Relaxed structures: Cs3HF2

One point defect at a time was put into Cs3HF2: Cs vacancy (site 2 of 2); O interstitial. The perfect cell has 30 atoms. Its lattice was held, and the atoms relaxed.

Cs3HF2 (Immm), relaxed in PBEsol (VASP):
{"group": "Immm", "cell": {"a": 4.26, "b": 6.037, "c": 12.828}, "sites": [["Cs", "2a", 0, 0, 0], ["Cs", "4i", 0, 0, 0.327], ["F", "4j", 0, 0.5, 0.3342], ["H", "2d", 0, 0.5, 0]]}

A neutral Cs vacancy (site 2 of 2) in Cs3HF2 (Immm), 30-atom cell, spin-polarized, relaxed in PBEsol (VASP):
29
Lattice="6.3907 3.0185 -6.414 6.3907 3.0185 6.414 8.5209 -6.0371 0" pbc="T T T"
H 10.481 0.021 -6.263
F 12.78 -2.995 -4.294
F 8.521 3.019 -4.29
Cs 12.781 0 -4.211
Cs 8.396 -0.139 -4.065
Cs 10.597 -3.043 -2.279
Cs 14.919 -2.875 -2.273
Cs 10.644 2.875 -2.273
F 10.669 -0.098 -2.152
F 14.894 0.098 -2.152
F 6.312 0.332 -2.106
Cs 8.412 -0.057 -0.072
Cs 17.151 0.057 -0.072
Cs 8.522 -6.029 -0.006
H 12.772 -3.019 0.004
Cs 4.26 -0.008 -0.006
H 8.521 3.019 0.008
H 12.791 3.019 0.004
Cs 12.781 0 0.098
H 8.691 -3.039 0.151
F 10.465 0.026 1.927
F 15.098 -0.026 1.927
F 6.392 -0.024 2.12
Cs 10.777 -2.879 2.349
Cs 14.876 -2.945 2.293
Cs 10.687 2.945 2.293
Cs 8.575 0.024 4.135
F 12.86 -3.351 4.308
F 8.521 3.019 4.286

A neutral O interstitial in Cs3HF2 (Immm), 30-atom cell, relaxed in PBEsol (VASP):
31
Lattice="6.3907 3.0185 -6.414 6.3907 3.0185 6.414 8.5209 -6.0371 0" pbc="T T T"
F 8.396 2.965 -4.333
F 12.694 -3.083 -4.242
Cs 8.395 -0.054 -4.214
Cs 12.703 -0.091 -4.205
Cs 10.597 2.99 -2.433
Cs 10.539 -3.049 -2.217
F 10.548 -0.031 -2.18
F 6.331 -0.061 -2.083
F 14.801 -0.02 -2.108
Cs 6.368 2.999 -2.145
H 8.427 -3.091 0
H 12.672 -3.062 0
Cs 16.961 -0.053 0
Cs 4.163 -0.04 0
Cs 8.444 -0.049 0
Cs 12.649 -0.042 0
H 9.391 2.913 0
O 8.42 2.983 0
H 12.477 2.953 0
H 16.929 2.992 0
Cs 12.649 5.968 0
F 6.331 -0.061 2.083
F 14.801 -0.02 2.108
Cs 6.368 2.999 2.145
Cs 10.539 -3.049 2.217
F 10.548 -0.031 2.18
Cs 10.597 2.99 2.433
F 12.694 -3.083 4.242
Cs 8.395 -0.054 4.214
Cs 12.703 -0.091 4.205
F 8.396 2.965 4.333
